Computed properties of SrB4S7 (Pmn21)

The starting structure is that of SrB4O7 (Pmn2_1), with O replaced by S.

PBEsol: plane-wave DFT (VASP), gave the structure
MACE-MPA-0: machine-learned potential, relaxed for itself

Computing times, on virtual CPUs of a shared server
Method | k-points | One run
PBEsol (VASP) | 2×4×4 | not given
r2SCAN+D3(BJ) (VASP) | 2×4×4 | not given
HSE06@PBE (GPAW) | 1×2×2 | 94 s on 4 CPUs
MACE-MPA-0 | n/a | under 1 s on 1 CPU
One run is the wall time to compute the 24-atom cell from scratch, at fixed geometry with those k-points, plus any analysis of its bands, orbitals and charges, which differs between methods.

The formation energy's elemental references include the S8 molecule.

Orthorhombic, Pmn21 (No. 31), with a = 13.062 Å, b = 5.457 Å, c = 5.261 Å
B 4b (0.2479, 0.325, 0.486), 4b (0.1230, 0.828, 0.469)
S 4b (0.1236, 0.165, 0.565), 4b (0.1246, 0.789, 0.107), 4b (0.2588, 0.340, 0.107), 2a (0, 0.677, 0.589)
Sr 2a (0, 0.309, 0.066)

B has 4 S at 1.89 to 2.00 Å.

Formation energy (eV/atom): PBEsol gives −0.784, MACE-MPA-0 gives −0.719
Bulk modulus (GPa): MACE-MPA-0 gives 67

At 0 K, PBEsol finds no imaginary vibration at the zone centre.